Relaxed structures: RhIr3O8

One point defect at a time was put into RhIr3O8: Rh-on-Ir antisite (site 1 of 2); Ir vacancy (site 2 of 2); Rh-on-Ir antisite (site 2 of 2). The perfect cell has 24 atoms. Its lattice was held, and the atoms relaxed.

RhIr3O8 (Cmmm), relaxed in LDA (Quantum ESPRESSO):
{"group": "Cmmm", "cell": {"a": 6.271, "b": 6.295, "c": 6.242}, "sites": [["Ir", "2c", 0, 0.5, 0.5], ["Ir", "4k", 0, 0, 0.2491], ["O", "4i", 0, 0.1901, 0], ["O", "4j", 0, 0.1916, 0.5], ["O", "8o", 0.1926, 0.5, 0.2509], ["Rh", "2b", 0, 0.5, 0]]}

A neutral Rh-on-Ir antisite (site 1 of 2) in RhIr3O8 (Cmmm), 24-atom cell, relaxed in LDA (Quantum ESPRESSO):
24
Lattice="0 6.2707 0 -6.2947 0 0 3.1474 -3.1354 6.2418" pbc="T T T"
O -5.099 0 0.004
O -1.196 0 0.004
O -4.349 3.135 0.001
O -1.946 3.135 0.001
Rh 0 3.135 0
Ir -3.147 3.135 1.544
Ir 0 0 1.565
O -3.147 1.208 1.563
O 0 1.928 1.57
O 0 4.343 1.57
O -3.147 5.063 1.563
Ir -3.147 0 3.121
O -1.213 0 3.119
O 1.213 0 3.119
O -4.354 3.135 3.117
O -1.941 3.135 3.117
Ir 0 3.135 3.127
O 0 -1.94 4.676
O -3.147 -1.208 4.675
Rh 0 0 4.687
O -3.147 1.208 4.675
O 0 1.94 4.676
Ir -3.147 3.135 4.688
Rh 0 3.135 6.236

A neutral Ir vacancy (site 2 of 2) in RhIr3O8 (Cmmm), 24-atom cell, relaxed in LDA (Quantum ESPRESSO):
{"group": "Immm", "cell": {"a": 6.271, "b": 6.295, "c": 12.484}, "sites": [["Ir", "2b", 0, 0.5, 0.5], ["Ir", "4i", 0, 0, 0.1198], ["Ir", "4i", 0, 0, 0.3719], ["O", "4g", 0, 0.189, 0], ["O", "4h", 0, 0.1902, 0.5], ["O", "8l", 0, 0.189, 0.247], ["O", "8m", 0.193, 0.5, 0.3751], ["O", "8m", 0.2049, 0.5, 0.1308], ["Rh", "4j", 0, 0.5, 0.2455]]}

A neutral Rh-on-Ir antisite (site 2 of 2) in RhIr3O8 (Cmmm), 24-atom cell, relaxed in LDA (Quantum ESPRESSO):
{"group": "Immm", "cell": {"a": 6.271, "b": 6.295, "c": 12.484}, "sites": [["Ir", "2b", 0, 0.5, 0.5], ["Ir", "4i", 0, 0, 0.125], ["Ir", "4i", 0, 0, 0.3745], ["O", "4g", 0, 0.1899, 0], ["O", "4h", 0, 0.1916, 0.5], ["O", "8l", 0, 0.19, 0.2498], ["O", "8m", 0.1927, 0.5, 0.3752], ["O", "8m", 0.1937, 0.5, 0.1247], ["Rh", "2d", 0, 0.5, 0], ["Rh", "4j", 0, 0.5, 0.2492]]}
